Relaxed structures: Mn3Fe4

Films of Mn3Fe4 with (100) faces were cut to different thicknesses. Each has the bulk's composition, and bare surfaces. Indices refer to the conventional cell of the ordered crystal (I4mm). On the cubic axes of the simpler crystal in which Mn and Fe aren't told apart, (100) is of the type {110}. The in-plane lattice was held at the bulk's, and all atoms relaxed.

The (100) surface of Mn3Fe4 (I4mm), 3.7 Å film, spin-polarized, relaxed in PBEsol (doubtful):
21
Lattice="24.529 0 0 0 2.4343 0 0 0 15.4337" pbc="T T F"
Mn 15.622 1.217 6.11
Mn 5.414 1.217 6.426
Mn 12.672 1.217 6.394
Fe 1.829 1.217 6.594
Fe 9.056 1.217 6.582
Fe 18.705 1.217 6.598
Fe 22.558 1.217 6.6
Mn 3.682 0 7.717
Fe 7.169 0 7.717
Fe 10.941 0 7.717
Fe 14.32 0 7.717
Mn 16.871 0 7.717
Fe 20.616 0 7.717
Mn 24.508 0 7.717
Fe 1.829 1.217 8.84
Fe 18.705 1.217 8.835
Fe 22.558 1.217 8.834
Fe 9.056 1.217 8.852
Mn 5.414 1.217 9.008
Mn 12.672 1.217 9.04
Mn 15.622 1.217 9.324

The (100) surface of Mn3Fe4 (I4mm), 4.9 Å film, spin-polarized, relaxed in PBEsol (doubtful):
28
Lattice="24.529 0 0 0 2.4343 0 0 0 16.6506" pbc="T T F"
Fe 1.715 1.217 6.308
Fe 22.694 1.217 6.43
Mn 5.377 1.217 6.461
Fe 8.848 1.217 6.584
Fe 19.186 1.217 6.605
Mn 12.365 1.217 6.787
Mn 15.662 1.217 6.777
Mn 3.537 0 7.406
Mn 24.492 0 7.483
Fe 7.013 0 7.686
Fe 21.01 0 7.652
Fe 10.576 0 7.831
Mn 17.455 0 7.857
Fe 14.037 0 8.055
Fe 1.772 1.217 8.596
Mn 5.191 1.217 8.794
Fe 22.841 1.217 8.82
Fe 8.745 1.217 8.999
Fe 19.278 1.217 8.965
Mn 12.227 1.217 9.167
Mn 15.802 1.217 9.245
Mn 0.1 0 9.864
Mn 3.398 0 9.873
Fe 6.921 0 10.045
Fe 21.112 0 10.067
Fe 10.43 0 10.221
Mn 17.641 0 10.189
Fe 13.98 0 10.343
